Magnetic moments of Ho2Mn3Pd3 (P63/mmc)

The starting structure is that of HfPd3 (P63/mmc), with Hf replaced by Ho, and the Pd on one of its sites replaced by Mn.

Method
VASP relaxed the atoms and the lattice in PBE, with PBE PAW potentials (Mn_pv, Pd, Ho_3), a 520 eV cutoff, Gaussian smearing of 0.1 eV and 5×5×3 k-points along the computed cell's own vectors. The spins are collinear and spin–orbit coupling is left out, so no moment has an orbital part. An atom's moment is the part within a sphere round it, so the atoms' moments needn't add up to the cell's. In a test, such moments on V to Ni lay typically 0.2 to 0.4 μB from measured ordered moments. In a test, a search of spin orders like the one below ended with antiparallel spins for three in four known antiferromagnets, and with parallel ones for seven in eight ferromagnets.

Computing times, on virtual CPUs of a shared server
Method | k-points | Work | Runs | Total CPU time
PBE (VASP) | 5×5×3 | 1 cell of 16 atoms, relaxed | 5 | 78 min
A total includes any relaxation, mostly from another method's geometry, and further runs for band edges, spin states, other properties or references, whose cells and meshes can differ.

The 4f electrons of Ho are frozen in the core, as in Ho³⁺, so no computed moment includes theirs. By Hund's rules the free ion has 10 μB, from spin and orbit together, and a crystal's field can lower that. The PBE formation energy is against the pure elements, each relaxed by the same method, and has no fitted corrections. In a test on known compounds, such values lay typically 0.05 eV per atom from measured enthalpies, and over 0.18 in one case of ten. It doesn't show whether the crystal is stable against other compounds.

Structure
The crystal is hexagonal, P63/mmc (No. 194), with a = 5.844 Å, c = 9.416 Å. These and the sites are of the conventional cell, and the computed one has 16 atoms.

Element | Site | Position | Spin moment in PBE, without the 4f electrons of Ho (μB)
Mn | 6g | 0, 1/2, 0 | 3.39
Pd | 6h | 0.3482, 0.1741, 1/4 | 0.10
Ho | 2c | 1/3, 2/3, 1/4 | −0.12
Ho | 2a | 0, 0, 0 | −0.13

Results
Net spin moment of the 16-atom cell, without the 4f electrons of Ho: PBE gives 21.33 μB
Formation energy: PBE gives −0.265 eV/atom
Volume: PBE gives 17.41 Å³ per atom

In PBE the state given has parallel spins, and no gap or one of under 0.1 eV. Its spins started with sizes of 4 μB on Mn. The crystal was first relaxed from a start with parallel spins, and two other patterns of signs were then tried at that geometry. The first state is the one given. The nearest other had antiparallel spins that cancel, and lay 49 meV per atom of Mn above it. An order that wasn't tried may lie lower. The relaxation kept the symmetry of the atoms and their starting spins. Any distortions of under 0.02 Å were then averaged out.